Computed properties of Ag2CdSnSSe3 (Amm2)

Ag2CdSnSSe3 was modelled from Ag2CdSnSSe3 (Cm) by rearranging the Cd and Sn atoms into a pattern of space group Amm2.

How was it computed?
VASP relaxed the cell in r2SCAN, with PBE PAW potentials (S, Se, Ag, Cd, Sn_d), a 450 eV cutoff, Gaussian smearing of 0.1 eV. A copy was also relaxed with PBEsol (VASP) and the machine-learned potential PET-OMAD-S.

Computing times, on virtual CPUs of a shared AMD EPYC server
Method | k-points | One run
r2SCAN (VASP) | 5×5×4 | 3.4 min on 12 CPUs
PBEsol (VASP) | 5×5×4 | 2.8 min on 8 CPUs
PET-OMAD-S | n/a | under 1 s on 1 CPU
One run is the wall time to compute the 16-atom cell from scratch, at fixed geometry with those k-points, plus any analysis of its bands, orbitals and charges, which differs between methods.

The formation energy's elemental references include the S8 molecule. The density of states is a broadened average over interpolated bands, and can be 20% or more from the value at the Fermi level itself.

Where are the atoms?
Orthorhombic, Amm2 (No. 38), with a = 8.408 Å, b = 8.389 Å, c = 12.371 Å
S 2a (0, 0, 0.1190), 2b (1/2, 0, 0.6336)
Se 2b (1/2, 0, 0.1109), 2a (0, 0, 0.6233), 8f (0.251, 0.247, 0.3681)
Ag 4e (1/2, 0.262, 0.0011), 4d (0, 0.269, 0.4967)
Cd 4c (0.247, 0, 0.2266)
Sn 4c (0.253, 0, 0.7559)

What is known of its stability?
At 0 K, PET-OMAD-S finds no imaginary vibration at the zone centre. In r2SCAN another ordering, of space group Cm, lies 62 meV/atom lower.

What does the calculation predict?
Property | Method and value
Formation energy (eV/atom) | r2SCAN gives −0.359, PBEsol gives −0.251, PET-OMAD-S gives −0.253
Volume per atom (Å³) | r2SCAN gives 27.27, PBEsol gives 26.43, PET-OMAD-S gives 26.43
Bulk modulus (GPa) | PET-OMAD-S gives 50
Density of states within 0.4 eV of E_F (states/eV per atom) | r2SCAN gives 0.27, PBEsol gives 0.31

It has no band gap in r2SCAN, and the states at the Fermi level are mainly Se p and Ag d.